Relaxed structures: Hf3ZrN4

One point defect at a time was put into Hf3ZrN4: N vacancy (next to 4 Hf and 2 Zr); C interstitial. The perfect cell has 32 atoms. Its lattice was held, and the atoms relaxed.

A neutral N vacancy (next to 4 Hf and 2 Zr) in Hf3ZrN4 (I4/mmm), 32-atom cell, relaxed in PBE (Quantum ESPRESSO):
{"group": "Fmmm", "cell": {"a": 9.113, "b": 9.113, "c": 18.214}, "sites": [["Hf", "8c", 0, 0.25, 0.25], ["Hf", "8g", 0.247, 0, 0.5], ["Hf", "8i", 0, 0, 0.1266], ["Hf", "8i", 0, 0, 0.3758], ["Hf", "16j", 0.25, 0.25, 0.1227], ["N", "4b", 0, 0, 0.5], ["N", "8e", 0.25, 0.25, 0], ["N", "8f", 0.25, 0.25, 0.25], ["N", "8i", 0, 0, 0.25], ["N", "16m", 0, 0.2487, 0.3723], ["N", "16n", 0.2482, 0, 0.3757], ["Zr", "8d", 0.25, 0, 0.25], ["Zr", "8h", 0, 0.249, 0]]}

A neutral C interstitial in Hf3ZrN4 (I4/mmm), 32-atom cell, relaxed in PBE (Quantum ESPRESSO):
33
Lattice="4.5567 -4.5567 0 -4.5567 -4.5567 0 0 -4.5567 -9.1069" pbc="T T T"
Zr 2.154 -11.268 -9.018
N -2.414 -9.187 -8.984
N 0.074 -6.7 -8.984
N -0.044 -9.069 -6.945
N -0.043 -4.514 -6.88
Hf -0.053 -11.353 -6.837
Hf -2.316 -9.09 -6.825
Hf 2.239 -9.061 -6.837
N -2.323 -6.791 -6.806
Hf -0.023 -6.797 -6.825
N 2.241 -6.798 -6.843
N 0.005 -11.375 -4.607
Zr -0.027 -9.086 -4.599
N 2.261 -9.118 -4.607
Hf -2.267 -6.846 -4.602
N -0.007 -6.814 -4.575
Hf 2.253 -6.81 -4.582
Zr -0.012 -4.545 -4.58
N 2.258 -4.549 -4.575
N -2.282 -6.831 -2.355
N 0.107 -4.664 -2.376
Hf -2.339 -4.638 -2.4
Hf 0.081 -2.218 -2.4
N -0.004 -9.11 -2.27
Hf -0.012 -6.843 -2.32
C 2.272 -6.828 -2.323
Hf 2.286 -4.544 -2.32
N -1.47 -3.087 -1.451
Hf -0.154 -4.403 -0.133
Hf -0.013 -9.101 -0.004
Zr -2.282 -6.831 -0.028
N -0.055 -6.745 -0.013
N 2.188 -4.501 -0.013
